Relaxed structures: Sr3V2O8

In Sr3V2O8, one V atom in 4 was replaced by Ce or Gd. All runs used one cell of 26 atoms, in which the atoms and the lattice relaxed.

Sr3V2O8 (R-3m), relaxed in PBEsol (VASP):
{"group": "R-3m", "cell": {"a": 5.582, "c": 20.048}, "sites": [["O", "6c", 0, 0, 0.3216], ["O", "18h", 0.0008, 0.5004, 0.7685], ["Sr", "3a", 0, 0, 0], ["Sr", "6c", 0, 0, 0.202], ["V", "6c", 0, 0, 0.4062]]}

Ce substituting for V in Sr3V2O8 (R-3m), 1 in 4, spin-polarized, relaxed in PBEsol (VASP):
26
Lattice="5.6454 0 0 -2.8227 -4.8891 0 0 -3.2594 -13.7198" pbc="T T T"
O 0 -6.519 -13.499
Ce 2.823 -4.889 -12.4
O 2.823 -6.672 -11.44
O 1.279 -3.998 -11.44
O 4.367 -3.998 -11.44
Sr 0 -6.519 -10.87
Sr 0 -3.259 -9.458
O -1.418 -5.7 -8.856
O 1.418 -5.7 -8.856
O 2.823 -3.267 -8.856
V 2.823 -4.889 -8.286
O 0 -3.259 -7.049
Sr 2.823 -1.63 -6.857
O 2.823 -4.889 -6.584
V 0 -3.259 -5.368
O 0 -4.884 -4.803
O 1.407 -2.447 -4.803
O 4.239 -2.447 -4.803
Sr 2.823 -4.889 -4.189
Sr 2.823 -1.63 -2.915
O -1.393 -4.063 -2.125
O 1.393 -4.063 -2.125
O 0 -1.651 -2.125
V 0 -3.259 -1.519
O 2.823 -1.63 -0.661
Sr 2.823 -4.889 -0.172

Ce substituting for V in Sr3V2O8 (R-3m), 1 in 4, spin-polarized, relaxed in r2SCAN (VASP):
26
Lattice="5.6853 0 0 -2.8426 -4.9236 0 0 -3.2824 -13.7833" pbc="T T T"
O 0 -6.565 -13.567
Ce 2.843 -4.924 -12.459
O 2.843 -6.713 -11.501
O 1.293 -4.029 -11.501
O 4.392 -4.029 -11.501
Sr 0 -6.565 -10.92
Sr 0 -3.282 -9.506
O -1.437 -5.735 -8.894
O 1.437 -5.735 -8.894
O 2.843 -3.3 -8.894
V 2.843 -4.924 -8.324
O 0 -3.282 -7.079
Sr 2.843 -1.641 -6.889
O 2.843 -4.924 -6.62
V 0 -3.282 -5.396
O 0 -4.908 -4.83
O 1.408 -2.47 -4.83
O 4.278 -2.47 -4.83
Sr 2.843 -4.924 -4.205
Sr 2.843 -1.641 -2.929
O -1.395 -4.088 -2.128
O 1.395 -4.088 -2.128
O 0 -1.672 -2.128
V 0 -3.282 -1.525
O 2.843 -1.641 -0.66
Sr 2.843 -4.924 -0.157
